Relaxed structures: Ta7Mo5

In Ta7Mo5, one Ta atom in 14 (next to 8 Ta) was replaced by Sc, Zr or Hf. All runs used one cell of 24 atoms, in which the atoms and the lattice relaxed.

Ta7Mo5 (Cmmm), relaxed in r2SCAN:
{"group": "Cmmm", "cell": {"a": 6.49, "b": 19.448, "c": 3.213}, "sites": [["Mo", "2b", 0, 0.5, 0], ["Mo", "4f", 0.25, 0.25, 0.5], ["Mo", "4i", 0, 0.3302, 0], ["Ta", "2a", 0, 0, 0], ["Ta", "4i", 0, 0.1699, 0], ["Ta", "8q", 0.2401, 0.4161, 0.5]]}

Ta7Mo5 (Cmmm), relaxed in PBEsol:
{"group": "Cmmm", "cell": {"a": 6.445, "b": 19.304, "c": 3.196}, "sites": [["Mo", "2b", 0, 0.5, 0], ["Mo", "4f", 0.25, 0.25, 0.5], ["Mo", "4i", 0, 0.3305, 0], ["Ta", "2a", 0, 0, 0], ["Ta", "4i", 0, 0.1699, 0], ["Ta", "8q", 0.241, 0.416, 0.5]]}

Ta7Mo5 (Cmmm), relaxed in HSE06:
{"group": "Cmmm", "cell": {"a": 6.487, "b": 19.432, "c": 3.203}, "sites": [["Mo", "2b", 0, 0.5, 0], ["Mo", "4f", 0.25, 0.25, 0.5], ["Mo", "4i", 0, 0.3296, 0], ["Ta", "2a", 0, 0, 0], ["Ta", "4i", 0, 0.1704, 0], ["Ta", "8q", 0.2379, 0.4161, 0.5]]}

Ta7Mo5 (Cmmm), relaxed in HISS:
{"group": "Cmmm", "cell": {"a": 6.489, "b": 19.405, "c": 3.202}, "sites": [["Mo", "2b", 0, 0.5, 0], ["Mo", "4f", 0.25, 0.25, 0.5], ["Mo", "4i", 0, 0.3291, 0], ["Ta", "2a", 0, 0, 0], ["Ta", "4i", 0, 0.1705, 0], ["Ta", "8q", 0.2361, 0.4163, 0.5]]}

Sc substituting for Ta (next to 8 Ta) in Ta7Mo5 (Cmmm), 1 in 14, relaxed in r2SCAN:
{"group": "Cmmm", "cell": {"a": 6.519, "b": 19.493, "c": 6.433}, "sites": [["Mo", "2b", 0, 0.5, 0], ["Mo", "2c", 0, 0.5, 0.5], ["Mo", "4i", 0, 0.3298, 0], ["Mo", "4j", 0, 0.3298, 0.5], ["Mo", "8m", 0.25, 0.25, 0.2496], ["Sc", "2a", 0, 0, 0], ["Ta", "2d", 0, 0, 0.5], ["Ta", "4i", 0, 0.1699, 0], ["Ta", "4j", 0, 0.1696, 0.5], ["Ta", "16r", 0.2363, 0.415, 0.2523]]}

Sc substituting for Ta (next to 8 Ta) in Ta7Mo5 (Cmmm), 1 in 14, relaxed in PBEsol:
{"group": "Cmmm", "cell": {"a": 6.474, "b": 19.345, "c": 6.392}, "sites": [["Mo", "2b", 0, 0.5, 0], ["Mo", "2c", 0, 0.5, 0.5], ["Mo", "4i", 0, 0.33, 0], ["Mo", "4j", 0, 0.3302, 0.5], ["Mo", "8m", 0.25, 0.25, 0.2496], ["Sc", "2a", 0, 0, 0], ["Ta", "2d", 0, 0, 0.5], ["Ta", "4i", 0, 0.1696, 0], ["Ta", "4j", 0, 0.1696, 0.5], ["Ta", "16r", 0.2373, 0.415, 0.2523]]}

Sc substituting for Ta (next to 8 Ta) in Ta7Mo5 (Cmmm), 1 in 14, relaxed in HSE06:
{"group": "Cmmm", "cell": {"a": 6.507, "b": 19.479, "c": 6.426}, "sites": [["Mo", "2b", 0, 0.5, 0], ["Mo", "2c", 0, 0.5, 0.5], ["Mo", "4i", 0, 0.3294, 0], ["Mo", "4j", 0, 0.329, 0.5], ["Mo", "8m", 0.25, 0.25, 0.2496], ["Sc", "2a", 0, 0, 0], ["Ta", "2d", 0, 0, 0.5], ["Ta", "4i", 0, 0.1705, 0], ["Ta", "4j", 0, 0.1699, 0.5], ["Ta", "16r", 0.2344, 0.415, 0.2523]]}

Zr substituting for Ta (next to 8 Ta) in Ta7Mo5 (Cmmm), 1 in 14, relaxed in r2SCAN:
{"group": "Cmmm", "cell": {"a": 6.527, "b": 19.488, "c": 6.438}, "sites": [["Mo", "2b", 0, 0.5, 0], ["Mo", "2c", 0, 0.5, 0.5], ["Mo", "4i", 0, 0.3299, 0], ["Mo", "4j", 0, 0.33, 0.5], ["Mo", "8m", 0.25, 0.25, 0.2498], ["Ta", "2d", 0, 0, 0.5], ["Ta", "4i", 0, 0.1703, 0], ["Ta", "4j", 0, 0.17, 0.5], ["Ta", "16r", 0.2367, 0.4151, 0.2526], ["Zr", "2a", 0, 0, 0]]}

Zr substituting for Ta (next to 8 Ta) in Ta7Mo5 (Cmmm), 1 in 14, relaxed in PBEsol:
{"group": "Cmmm", "cell": {"a": 6.476, "b": 19.352, "c": 6.398}, "sites": [["Mo", "2b", 0, 0.5, 0], ["Mo", "2c", 0, 0.5, 0.5], ["Mo", "4i", 0, 0.3302, 0], ["Mo", "4j", 0, 0.3304, 0.5], ["Mo", "8m", 0.25, 0.25, 0.2499], ["Ta", "2d", 0, 0, 0.5], ["Ta", "4i", 0, 0.1702, 0], ["Ta", "4j", 0, 0.17, 0.5], ["Ta", "16r", 0.238, 0.4151, 0.2524], ["Zr", "2a", 0, 0, 0]]}

Zr substituting for Ta (next to 8 Ta) in Ta7Mo5 (Cmmm), 1 in 14, relaxed in HSE06:
{"group": "Cmmm", "cell": {"a": 6.524, "b": 19.46, "c": 6.418}, "sites": [["Mo", "2b", 0, 0.5, 0], ["Mo", "2c", 0, 0.5, 0.5], ["Mo", "4i", 0, 0.3294, 0], ["Mo", "4j", 0, 0.3294, 0.5], ["Mo", "8m", 0.25, 0.25, 0.2499], ["Ta", "2d", 0, 0, 0.5], ["Ta", "4i", 0, 0.1708, 0], ["Ta", "4j", 0, 0.1704, 0.5], ["Ta", "16r", 0.2346, 0.4152, 0.2525], ["Zr", "2a", 0, 0, 0]]}

Hf substituting for Ta (next to 8 Ta) in Ta7Mo5 (Cmmm), 1 in 14, relaxed in r2SCAN:
{"group": "Cmmm", "cell": {"a": 6.523, "b": 19.479, "c": 6.434}, "sites": [["Hf", "2a", 0, 0, 0], ["Mo", "2b", 0, 0.5, 0], ["Mo", "2c", 0, 0.5, 0.5], ["Mo", "4i", 0, 0.3297, 0], ["Mo", "4j", 0, 0.3298, 0.5], ["Mo", "8m", 0.25, 0.25, 0.2497], ["Ta", "2d", 0, 0, 0.5], ["Ta", "4i", 0, 0.1696, 0], ["Ta", "4j", 0, 0.17, 0.5], ["Ta", "16r", 0.2368, 0.4152, 0.2525]]}

Hf substituting for Ta (next to 8 Ta) in Ta7Mo5 (Cmmm), 1 in 14, relaxed in PBEsol:
{"group": "Cmmm", "cell": {"a": 6.476, "b": 19.342, "c": 6.395}, "sites": [["Hf", "2a", 0, 0, 0], ["Mo", "2b", 0, 0.5, 0], ["Mo", "2c", 0, 0.5, 0.5], ["Mo", "4i", 0, 0.33, 0], ["Mo", "4j", 0, 0.3302, 0.5], ["Mo", "8m", 0.25, 0.25, 0.2497], ["Ta", "2d", 0, 0, 0.5], ["Ta", "4i", 0, 0.1696, 0], ["Ta", "4j", 0, 0.17, 0.5], ["Ta", "16r", 0.2379, 0.4151, 0.2523]]}

Hf substituting for Ta (next to 8 Ta) in Ta7Mo5 (Cmmm), 1 in 14, relaxed in HSE06:
{"group": "Cmmm", "cell": {"a": 6.52, "b": 19.461, "c": 6.418}, "sites": [["Hf", "2a", 0, 0, 0], ["Mo", "2b", 0, 0.5, 0], ["Mo", "2c", 0, 0.5, 0.5], ["Mo", "4i", 0, 0.3292, 0], ["Mo", "4j", 0, 0.3292, 0.5], ["Mo", "8m", 0.25, 0.25, 0.2497], ["Ta", "2d", 0, 0, 0.5], ["Ta", "4i", 0, 0.1702, 0], ["Ta", "4j", 0, 0.1704, 0.5], ["Ta", "16r", 0.2346, 0.4152, 0.2526]]}

Hf substituting for Ta (next to 8 Ta) in Ta7Mo5 (Cmmm), 1 in 14, relaxed in HISS:
{"group": "Cmmm", "cell": {"a": 6.524, "b": 19.423, "c": 6.421}, "sites": [["Hf", "2a", 0, 0, 0], ["Mo", "2b", 0, 0.5, 0], ["Mo", "2c", 0, 0.5, 0.5], ["Mo", "4i", 0, 0.3288, 0], ["Mo", "4j", 0, 0.3286, 0.5], ["Mo", "8m", 0.25, 0.25, 0.2497], ["Ta", "2d", 0, 0, 0.5], ["Ta", "4i", 0, 0.1703, 0], ["Ta", "4j", 0, 0.1703, 0.5], ["Ta", "16r", 0.2327, 0.4153, 0.2528]]}
